Relaxed structures: Ca4Bi2O

Films of Ca4Bi2O with (100) faces were cut to different thicknesses. Each has the bulk's composition, and bare surfaces. Indices refer to the conventional cell of the ordered crystal (I4/mmm). The in-plane lattice was held at the bulk's, and all atoms relaxed.

The (100) surface of Ca4Bi2O (I4/mmm), 4.7 Å film, relaxed in PBEsol:
14
Lattice="16.3546 0 0 0 4.6951 0 0 0 15.3477" pbc="T T F"
Ca 8.177 0 5.99
Bi 5.798 2.348 6.261
Bi 10.557 2.348 6.261
Ca 0 0 6.987
O 0 2.348 7.01
Ca 2.608 2.348 7.086
Ca 13.747 2.348 7.086
Ca 5.569 0 8.262
O 8.177 0 8.338
Ca 10.785 0 8.262
Ca 8.177 2.348 8.361
Bi 2.379 0 9.087
Bi 13.975 0 9.087
Ca 0 2.348 9.358

The (100) surface of Ca4Bi2O (I4/mmm), 7.0 Å film, relaxed in PBEsol:
21
Lattice="16.3546 0 0 0 4.6951 0 0 0 17.6954" pbc="T T F"
Ca 0 0 6.387
Ca 8.177 0 6.359
Bi 5.869 2.348 6.426
Bi 10.486 2.348 6.426
O 0 2.348 6.56
Ca 2.817 2.348 6.752
Ca 13.538 2.348 6.752
Bi 2.265 0 8.848
Ca 5.667 0 8.848
O 8.177 0 8.848
Ca 10.688 0 8.848
Bi 14.089 0 8.848
Ca 0 2.348 8.848
Ca 8.177 2.348 8.848
Ca 2.817 2.348 10.943
Ca 13.538 2.348 10.943
O 0 2.348 11.135
Ca 0 0 11.308
Ca 8.177 0 11.337
Bi 5.869 2.348 11.269
Bi 10.486 2.348 11.269

The (100) surface of Ca4Bi2O (I4/mmm), 9.4 Å film, relaxed in PBEsol:
28
Lattice="16.3546 0 0 0 4.6951 0 0 0 20.043" pbc="T T F"
Ca 8.177 0 6.168
Bi 5.838 2.348 6.39
Bi 10.516 2.348 6.39
Ca 0 0 6.672
O 0 2.348 6.722
Ca 2.796 2.348 6.965
Ca 13.559 2.348 6.965
Ca 5.609 0 8.594
Ca 10.746 0 8.594
Ca 8.177 2.348 8.562
O 8.177 0 8.672
Bi 2.297 0 8.972
Bi 14.058 0 8.972
Ca 0 2.348 9.055
Ca 8.177 0 10.988
Bi 5.881 2.348 11.071
Bi 10.474 2.348 11.071
O 0 2.348 11.371
Ca 2.568 2.348 11.449
Ca 13.786 2.348 11.449
Ca 0 0 11.481
Ca 5.381 0 13.078
Ca 10.973 0 13.078
O 8.177 0 13.321
Ca 8.177 2.348 13.371
Bi 2.339 0 13.653
Bi 14.015 0 13.653
Ca 0 2.348 13.875

The (100) surface of Ca4Bi2O (I4/mmm), 11.7 Å film, relaxed in PBEsol:
35
Lattice="16.3546 0 0 0 4.6951 0 0 0 22.3907" pbc="T T F"
Ca 8.177 0 6.296
Bi 5.874 2.348 6.421
Bi 10.48 2.348 6.421
Ca 0 0 6.466
O 0 2.348 6.595
Ca 2.848 2.348 6.827
Ca 13.507 2.348 6.827
Ca 8.177 2.348 8.74
Ca 5.653 0 8.778
O 8.177 0 8.775
Ca 10.701 0 8.778
Bi 2.301 0 8.872
Bi 14.053 0 8.872
Ca 0 2.348 8.868
Ca 0 0 11.195
Ca 8.177 0 11.195
O 0 2.348 11.195
Ca 2.754 2.348 11.195
Bi 5.898 2.348 11.195
Bi 10.456 2.348 11.195
Ca 13.6 2.348 11.195
Bi 2.301 0 13.519
Bi 14.053 0 13.519
Ca 0 2.348 13.523
Ca 5.653 0 13.613
O 8.177 0 13.616
Ca 10.701 0 13.613
Ca 8.177 2.348 13.651
Ca 2.848 2.348 15.564
Ca 13.507 2.348 15.564
O 0 2.348 15.796
Ca 0 0 15.925
Bi 5.874 2.348 15.97
Bi 10.48 2.348 15.97
Ca 8.177 0 16.095
